Relaxed structures: NiCuIn

Films of NiCuIn with (11-20) faces were cut to different thicknesses. Each has the bulk's composition, and bare surfaces. The in-plane lattice was held at the bulk's, and all atoms relaxed.

NiCuIn (P3m1), relaxed in LDA (VASP):
{"group": "P3m1", "cell": {"a": 4.212, "c": 5.227}, "sites": [["Cu", "1a", 0, 0, 0.0014], ["Cu", "1c", "2/3", "1/3", 0.163], ["In", "1b", "1/3", "2/3", 0.3167], ["In", "1c", "2/3", "1/3", 0.6837], ["Ni", "1a", 0, 0, 0.5064], ["Ni", "1b", "1/3", "2/3", 0.8288]]}

The (11-20) surface of NiCuIn (P3m1), 4.2 Å film, relaxed in LDA (VASP):
12
Lattice="5.2268 0 0 0 7.2947 0 0 0 15.1059" pbc="T T F"
In 3.673 1.359 6.151
In 1.541 6.01 6.193
Cu 4.166 5.908 6.58
Ni 1.044 1.313 6.655
Cu 0.013 3.611 6.745
Ni 2.629 3.684 6.932
Ni 2.629 0.037 8.174
Cu 0.013 7.258 8.36
Cu 4.166 2.26 8.526
Ni 1.044 4.96 8.451
In 1.541 2.362 8.913
In 3.673 5.007 8.954

The (11-20) surface of NiCuIn (P3m1), 6.3 Å film, relaxed in LDA (VASP):
18
Lattice="5.2268 0 0 0 7.2947 0 0 0 17.2117" pbc="T T F"
In 3.367 1.408 6.128
In 1.675 6.06 6.323
Ni 0.675 1.12 6.613
Cu 4.331 6.308 6.566
Cu 0.023 3.583 6.732
Ni 2.6 3.725 6.749
Cu 4.267 2.083 8.606
In 1.624 2.316 8.606
In 3.849 4.842 8.606
Ni 1.204 4.892 8.606
Cu 0.159 7.161 8.606
Ni 2.756 7.242 8.606
Cu 0.023 3.583 10.48
Ni 2.6 3.725 10.462
Ni 0.675 1.12 10.599
Cu 4.331 6.308 10.646
In 1.675 6.06 10.889
In 3.367 1.408 11.084

The (11-20) surface of NiCuIn (P3m1), 8.4 Å film, relaxed in LDA (VASP):
24
Lattice="5.2268 0 0 0 7.2947 0 0 0 19.3176" pbc="T T F"
In 3.509 1.339 6.103
In 1.93 6.07 6.2
Ni 0.862 1.14 6.709
Ni 2.384 3.53 6.715
Cu 5.125 3.533 6.651
Cu 4.619 6.338 6.693
Ni 0.96 4.986 8.298
Ni 2.669 0.029 8.541
Cu 4.147 2.233 8.494
In 3.617 4.827 8.546
Cu 0.025 0.039 8.804
In 1.515 2.41 8.783
Cu 0.025 3.686 10.514
In 1.515 6.057 10.534
In 3.617 1.179 10.772
Ni 2.669 3.676 10.777
Cu 4.147 5.88 10.824
Ni 0.96 1.339 11.019
Cu 4.619 2.69 12.625
Ni 0.862 4.787 12.608
Ni 2.384 7.178 12.603
Cu 5.125 7.18 12.666
In 1.93 2.423 13.117
In 3.509 4.987 13.215
